Computed properties of Mg3Sc4Rh (P4/mmm)

This crystal was modelled from Mg3Sc4Ru (P4/mmm) by replacing Ru by Rh.

How was it computed?
The geometry is from r2SCAN (our DFT code, 500 eV cutoff) under symmetry constraints. Values from the hybrid HSE06 (our DFT code) and PBEsol (our DFT code) follow a separate relaxation.

Computing times, on virtual CPUs of a shared AMD EPYC server
Method | k-points | One run
r2SCAN (our DFT code) | 11×11×2 | 1.8 min on 1 CPU
r2SCAN (VASP) | 11×11×2 | not given
PBEsol (our DFT code) | 11×11×2 | 75 s on 1 CPU
r2SCAN (our DFT code, second run) | 11×11×2 | 74 s on 1 CPU
HSE06 (our DFT code) | 9×9×2 | 85 s on 8 CPUs
PBEsol+DMFT (w2dynamics) | 10×10×2 | not given
One run is the wall time to compute the 8-atom cell from scratch, at fixed geometry with those k-points, plus any analysis of its bands, orbitals and charges, which differs between methods. DMFT's k-points and times are for primitive cells, which can have fewer atoms, and one run covers its bands and all the iterations of its loop.

r2SCAN tends to overstate a metal's moments. HSE06 tends to make a metal's bands too wide and its moments too large, so a GGA is often nearer to measurement. The density of states is a broadened average over interpolated bands, and can be 20% or more from the value at the Fermi level itself. The spins were started parallel, and another order may lie lower.

Where are the atoms?
The crystal is tetragonal (P4/mmm). Its primitive cell in POSCAR format:
Mg3Sc4Rh
1.0
3.2853 0 0
0 3.2853 0
0 0 16.0819
Mg Sc Rh
3 4 1
Direct
0.5 0.5 0
0.5 0.5 0.2668
0.5 0.5 0.7332
0 0 0.1354
0 0 0.8646
0 0 0.4041
0 0 0.5959
0.5 0.5 0.5

What does the calculation predict?
Formation energy (eV/atom): r2SCAN gives −0.300, HSE06 gives −0.338, PBEsol gives −0.261
Spin moment per atom (μB): r2SCAN gives 0.04, HSE06 gives 0.05, PBEsol gives 0.02
Volume per atom (Å³): r2SCAN gives 21.70, HSE06 gives 21.70, PBEsol gives 21.14
Bulk modulus (GPa): PBEsol gives 57
Density of states at E_F (states/eV per atom): r2SCAN gives 0.81, HSE06 gives 0.44, PBEsol gives 0.99
Shear modulus (GPa): PBEsol gives 22

It has no band gap in r2SCAN, and the states at the Fermi level are mainly Sc d. It has none in HSE06 either. With 15×15×3 k-points in place of 11×11×2, r2SCAN gives a spin moment per atom of 0.11 μB. Dynamical mean-field theory (PBEsol+DMFT in w2dynamics; U = 4.5 eV and J = 0.67 eV on Rh d) describes the paramagnet at 600 K. Such results depend on U and J. The paramagnet is a Fermi liquid. It has a mass enhancement of 1.0 and no large unscreened d moment.

What is known of its stability?
At 0 K, PBEsol finds no imaginary vibration at the zone centre, though the machine-learned potential SevenNet-0 finds a vibration that is very soft or unstable.